Relaxed structures: Nb

In pure Nb, every Nb atom was replaced by V or Mo. Each began in the structure of Nb, and the atoms and the lattice relaxed within its symmetry.

Nb (Fd-3m), relaxed in AM05 (VASP):
{"group": "Fd-3m", "origin": 2, "cell": {"a": 7.623}, "sites": [["Nb", "8a", 0.125, 0.125, 0.125], ["Nb", "16d", 0, 0, 0.5]]}

Nb (Fd-3m), relaxed in rSCAN (GPAW):
{"group": "Fd-3m", "origin": 2, "cell": {"a": 7.648}, "sites": [["Nb", "8a", 0.125, 0.125, 0.125], ["Nb", "16d", 0, 0, 0.5]]}

V (Fd-3m), relaxed in AM05 (VASP):
{"group": "Fd-3m", "origin": 2, "cell": {"a": 6.841}, "sites": [["V", "8a", 0.125, 0.125, 0.125], ["V", "16d", 0, 0, 0.5]]}

V (Fd-3m), relaxed in OFR2 (VASP):
{"group": "Fd-3m", "origin": 2, "cell": {"a": 6.863}, "sites": [["V", "8a", 0.125, 0.125, 0.125], ["V", "16d", 0, 0, 0.5]]}

V (Fd-3m), relaxed in rSCAN (GPAW):
{"group": "Fd-3m", "origin": 2, "cell": {"a": 6.895}, "sites": [["V", "8a", 0.125, 0.125, 0.125], ["V", "16d", 0, 0, 0.5]]}

V (Fd-3m), relaxed in HSE06 (our DFT code):
{"group": "Fd-3m", "origin": 2, "cell": {"a": 6.834}, "sites": [["V", "8a", 0.125, 0.125, 0.125], ["V", "16d", 0, 0, 0.5]]}

Mo (Fd-3m), relaxed in rSCAN (GPAW):
{"group": "Fd-3m", "origin": 2, "cell": {"a": 7.296}, "sites": [["Mo", "8a", 0.125, 0.125, 0.125], ["Mo", "16d", 0, 0, 0.5]]}

Mo (Fd-3m), relaxed in HSE06 (our DFT code):
{"group": "Fd-3m", "origin": 2, "cell": {"a": 7.262}, "sites": [["Mo", "8a", 0.125, 0.125, 0.125], ["Mo", "16d", 0, 0, 0.5]]}
